HfGeO4 (R-3m)

This crystal was modelled from HfTiO4 (R-3m; itself made from HfO2 by substitution) by replacing Ti by Ge.

Method
VASP relaxed the cell in PBEsol, with PBE PAW potentials (O, Ge_d, Hf_pv), a 520 eV cutoff, Gaussian smearing of 0.1 eV. A copy was also relaxed with the machine-learned potential CHGNet 0.3.0.

Computing times, on virtual CPUs of a shared server
Method | k-points | One run
PBEsol (VASP) | 13×13×13 | 4.2 min on 2 CPUs
CHGNet 0.3.0 | n/a | under 1 s on 1 CPU
One run is the wall time to compute the 6-atom cell from scratch, at fixed geometry with those k-points, plus any analysis of its bands, orbitals and charges, which differs between methods.

A machine-learned potential finds that this structure, once disturbed, distorts and gains at least 245 meV per atom. Relaxed with PBEsol (GPAW) in place of PBEsol (VASP), this cell has proportions that differ by 3%, so its geometry is uncertain.

Structure
The crystal is trigonal (R-3m). Its primitive cell in POSCAR format:
HfGeO4
1.0
1.7 2.9444 0
-1.7 2.9444 0
0 -1.963 5.9303
O Ge Hf
4 1 1
Direct
0.1276 0.1276 0.3829
0.3789 0.3789 0.1368
0.6211 0.6211 0.8632
0.8724 0.8724 0.6171
0.5 0.5 0.5
0 0 0

Hf has 8 O at 2.12 to 2.27 Å; Ge has 8 O at 2.08 to 2.15 Å.

Stability
At 0 K, CHGNet 0.3.0 finds it unstable, with imaginary vibration in a supercell of 24 atoms (down to 208i cm⁻¹).

Properties
Property | Method and value
Band gap (eV) | PBEsol gives 1.60
Formation energy (eV/atom) | PBEsol gives −2.342
Volume per atom (Å³) | PBEsol gives 9.89, CHGNet 0.3.0 gives 10.20
Bulk modulus (GPa) | CHGNet 0.3.0 gives 233

In PBEsol the gap is indirect; the valence edge is mainly O p; the conduction edge is mainly Ge s and O p.

Experiment
A sample of this composition has been made, with a cell that fits I41/a (quoted by Shwetha et al., 2014).